Relaxed structures: HfIn2Al

In HfIn2Al, every Al atom was replaced by Zn, Ga, Sn or Tl. Each began in the structure of HfIn2Al, and the atoms and the lattice relaxed within its symmetry.

HfIn2Al (I-4m2), relaxed in optB88-vdW (VASP):
{"group": "I-4m2", "cell": {"a": 4.174, "c": 9.558}, "sites": [["Al", "2d", 0, 0.5, 0.75], ["Hf", "2a", 0, 0, 0], ["In", "2b", 0, 0, 0.5], ["In", "2c", 0, 0.5, 0.25]]}

HfIn2Al (I-4m2), relaxed in r2SCAN+SOC (our DFT code):
{"group": "I-4m2", "cell": {"a": 4.15, "c": 9.464}, "sites": [["Al", "2d", 0, 0.5, 0.75], ["Hf", "2a", 0, 0, 0], ["In", "2b", 0, 0, 0.5], ["In", "2c", 0, 0.5, 0.25]]}

HfIn2Al (I-4m2), relaxed in OFR2 (VASP):
{"group": "I-4m2", "cell": {"a": 4.126, "c": 9.412}, "sites": [["Al", "2d", 0, 0.5, 0.75], ["Hf", "2a", 0, 0, 0], ["In", "2b", 0, 0, 0.5], ["In", "2c", 0, 0.5, 0.25]]}

HfIn2Al (I-4m2), relaxed in HISS (our DFT code):
{"group": "I-4m2", "cell": {"a": 4.139, "c": 9.488}, "sites": [["Al", "2d", 0, 0.5, 0.75], ["Hf", "2a", 0, 0, 0], ["In", "2b", 0, 0, 0.5], ["In", "2c", 0, 0.5, 0.25]]}

HfIn2Zn (I-4m2), relaxed in PBEsol (our DFT code):
{"group": "I-4m2", "cell": {"a": 4.119, "c": 9.385}, "sites": [["Hf", "2a", 0, 0, 0], ["In", "2b", 0, 0, 0.5], ["In", "2c", 0, 0.5, 0.25], ["Zn", "2d", 0, 0.5, 0.75]]}

HfIn2Zn (I-4m2), relaxed in r2SCAN+SOC (our DFT code):
{"group": "I-4m2", "cell": {"a": 4.141, "c": 9.483}, "sites": [["Hf", "2a", 0, 0, 0], ["In", "2b", 0, 0, 0.5], ["In", "2c", 0, 0.5, 0.25], ["Zn", "2d", 0, 0.5, 0.75]]}

HfIn2Zn (I-4m2), relaxed in OFR2 (VASP):
{"group": "I-4m2", "cell": {"a": 4.115, "c": 9.41}, "sites": [["Hf", "2a", 0, 0, 0], ["In", "2b", 0, 0, 0.5], ["In", "2c", 0, 0.5, 0.25], ["Zn", "2d", 0, 0.5, 0.75]]}

HfIn2Zn (I-4m2), relaxed in HISS (our DFT code):
{"group": "I-4m2", "cell": {"a": 4.149, "c": 9.5}, "sites": [["Hf", "2a", 0, 0, 0], ["In", "2b", 0, 0, 0.5], ["In", "2c", 0, 0.5, 0.25], ["Zn", "2d", 0, 0.5, 0.75]]}

HfIn2Zn (I-4m2), relaxed in HSE06 (our DFT code):
{"group": "I-4m2", "cell": {"a": 4.163, "c": 9.536}, "sites": [["Hf", "2a", 0, 0, 0], ["In", "2b", 0, 0, 0.5], ["In", "2c", 0, 0.5, 0.25], ["Zn", "2d", 0, 0.5, 0.75]]}

HfIn2Ga (I-4m2), relaxed in PBEsol (our DFT code):
{"group": "I-4m2", "cell": {"a": 4.123, "c": 9.409}, "sites": [["Ga", "2d", 0, 0.5, 0.75], ["Hf", "2a", 0, 0, 0], ["In", "2b", 0, 0, 0.5], ["In", "2c", 0, 0.5, 0.25]]}

HfIn2Ga (I-4m2), relaxed in r2SCAN+SOC (our DFT code):
{"group": "I-4m2", "cell": {"a": 4.144, "c": 9.491}, "sites": [["Ga", "2d", 0, 0.5, 0.75], ["Hf", "2a", 0, 0, 0], ["In", "2b", 0, 0, 0.5], ["In", "2c", 0, 0.5, 0.25]]}

HfIn2Ga (I-4m2), relaxed in OFR2 (VASP):
{"group": "I-4m2", "cell": {"a": 4.114, "c": 9.421}, "sites": [["Ga", "2d", 0, 0.5, 0.75], ["Hf", "2a", 0, 0, 0], ["In", "2b", 0, 0, 0.5], ["In", "2c", 0, 0.5, 0.25]]}

HfIn2Ga (I-4m2), relaxed in HISS (our DFT code):
{"group": "I-4m2", "cell": {"a": 4.133, "c": 9.505}, "sites": [["Ga", "2d", 0, 0.5, 0.75], ["Hf", "2a", 0, 0, 0], ["In", "2b", 0, 0, 0.5], ["In", "2c", 0, 0.5, 0.25]]}

HfIn2Ga (I-4m2), relaxed in HSE06 (our DFT code):
{"group": "I-4m2", "cell": {"a": 4.151, "c": 9.545}, "sites": [["Ga", "2d", 0, 0.5, 0.75], ["Hf", "2a", 0, 0, 0], ["In", "2b", 0, 0, 0.5], ["In", "2c", 0, 0.5, 0.25]]}

HfIn2Sn (I-4m2), relaxed in PBEsol (our DFT code):
{"group": "I-4m2", "cell": {"a": 4.304, "c": 9.475}, "sites": [["Hf", "2a", 0, 0, 0], ["In", "2b", 0, 0, 0.5], ["In", "2c", 0, 0.5, 0.25], ["Sn", "2d", 0, 0.5, 0.75]]}

HfIn2Sn (I-4m2), relaxed in r2SCAN+SOC (our DFT code):
{"group": "I-4m2", "cell": {"a": 4.33, "c": 9.549}, "sites": [["Hf", "2a", 0, 0, 0], ["In", "2b", 0, 0, 0.5], ["In", "2c", 0, 0.5, 0.25], ["Sn", "2d", 0, 0.5, 0.75]]}

HfIn2Sn (I-4m2), relaxed in OFR2 (VASP):
{"group": "I-4m2", "cell": {"a": 4.302, "c": 9.48}, "sites": [["Hf", "2a", 0, 0, 0], ["In", "2b", 0, 0, 0.5], ["In", "2c", 0, 0.5, 0.25], ["Sn", "2d", 0, 0.5, 0.75]]}

HfIn2Sn (I-4m2), relaxed in HISS (our DFT code):
{"group": "I-4m2", "cell": {"a": 4.312, "c": 9.525}, "sites": [["Hf", "2a", 0, 0, 0], ["In", "2b", 0, 0, 0.5], ["In", "2c", 0, 0.5, 0.25], ["Sn", "2d", 0, 0.5, 0.75]]}

HfIn2Sn (I-4m2), relaxed in HSE06 (our DFT code):
{"group": "I-4m2", "cell": {"a": 4.332, "c": 9.558}, "sites": [["Hf", "2a", 0, 0, 0], ["In", "2b", 0, 0, 0.5], ["In", "2c", 0, 0.5, 0.25], ["Sn", "2d", 0, 0.5, 0.75]]}

HfIn2Tl (I-4m2), relaxed in PBEsol (our DFT code):
{"group": "I-4m2", "cell": {"a": 4.249, "c": 9.802}, "sites": [["Hf", "2a", 0, 0, 0], ["In", "2b", 0, 0, 0.5], ["In", "2c", 0, 0.5, 0.25], ["Tl", "2d", 0, 0.5, 0.75]]}

HfIn2Tl (I-4m2), relaxed in optB88-vdW (VASP):
{"group": "I-4m2", "cell": {"a": 4.312, "c": 9.998}, "sites": [["Hf", "2a", 0, 0, 0], ["In", "2b", 0, 0, 0.5], ["In", "2c", 0, 0.5, 0.25], ["Tl", "2d", 0, 0.5, 0.75]]}

HfIn2Tl (I-4m2), relaxed in r2SCAN+SOC (our DFT code):
{"group": "I-4m2", "cell": {"a": 4.267, "c": 9.887}, "sites": [["Hf", "2a", 0, 0, 0], ["In", "2b", 0, 0, 0.5], ["In", "2c", 0, 0.5, 0.25], ["Tl", "2d", 0, 0.5, 0.75]]}

HfIn2Tl (I-4m2), relaxed in OFR2 (VASP):
{"group": "I-4m2", "cell": {"a": 4.242, "c": 9.834}, "sites": [["Hf", "2a", 0, 0, 0], ["In", "2b", 0, 0, 0.5], ["In", "2c", 0, 0.5, 0.25], ["Tl", "2d", 0, 0.5, 0.75]]}

HfIn2Tl (I-4m2), relaxed in HISS (our DFT code):
{"group": "I-4m2", "cell": {"a": 4.257, "c": 9.898}, "sites": [["Hf", "2a", 0, 0, 0], ["In", "2b", 0, 0, 0.5], ["In", "2c", 0, 0.5, 0.25], ["Tl", "2d", 0, 0.5, 0.75]]}

HfIn2Tl (I-4m2), relaxed in HSE06 (our DFT code):
{"group": "I-4m2", "cell": {"a": 4.277, "c": 9.932}, "sites": [["Hf", "2a", 0, 0, 0], ["In", "2b", 0, 0, 0.5], ["In", "2c", 0, 0.5, 0.25], ["Tl", "2d", 0, 0.5, 0.75]]}

HfIn2Ga (I-4m2), held on the lattice of HfIn2Al, relaxed in r2SCAN (our DFT code):
{"group": "I-4m2", "cell": {"a": 4.152, "c": 9.469}, "sites": [["Ga", "2d", 0, 0.5, 0.75], ["Hf", "2a", 0, 0, 0], ["In", "2b", 0, 0, 0.5], ["In", "2c", 0, 0.5, 0.25]]}

HfIn2Ga (I-4m2), held on the lattice of HfIn2Al, relaxed in PBEsol (our DFT code):
{"group": "I-4m2", "cell": {"a": 4.129, "c": 9.406}, "sites": [["Ga", "2d", 0, 0.5, 0.75], ["Hf", "2a", 0, 0, 0], ["In", "2b", 0, 0, 0.5], ["In", "2c", 0, 0.5, 0.25]]}

HfIn2Ga (I-4m2), held on the lattice of HfIn2Al, relaxed in r2SCAN+SOC (our DFT code):
{"group": "I-4m2", "cell": {"a": 4.15, "c": 9.464}, "sites": [["Ga", "2d", 0, 0.5, 0.75], ["Hf", "2a", 0, 0, 0], ["In", "2b", 0, 0, 0.5], ["In", "2c", 0, 0.5, 0.25]]}

HfIn2Ga (I-4m2), held on the lattice of HfIn2Al, relaxed in OFR2 (VASP):
{"group": "I-4m2", "cell": {"a": 4.125, "c": 9.412}, "sites": [["Ga", "2d", 0, 0.5, 0.75], ["Hf", "2a", 0, 0, 0], ["In", "2b", 0, 0, 0.5], ["In", "2c", 0, 0.5, 0.25]]}

HfIn2Ga (I-4m2), held on the lattice of HfIn2Al, relaxed in HISS (our DFT code):
{"group": "I-4m2", "cell": {"a": 4.139, "c": 9.486}, "sites": [["Ga", "2d", 0, 0.5, 0.75], ["Hf", "2a", 0, 0, 0], ["In", "2b", 0, 0, 0.5], ["In", "2c", 0, 0.5, 0.25]]}

HfIn2Ga (I-4m2), held on the lattice of HfIn2Al, relaxed in HSE06 (our DFT code):
{"group": "I-4m2", "cell": {"a": 4.154, "c": 9.521}, "sites": [["Ga", "2d", 0, 0.5, 0.75], ["Hf", "2a", 0, 0, 0], ["In", "2b", 0, 0, 0.5], ["In", "2c", 0, 0.5, 0.25]]}
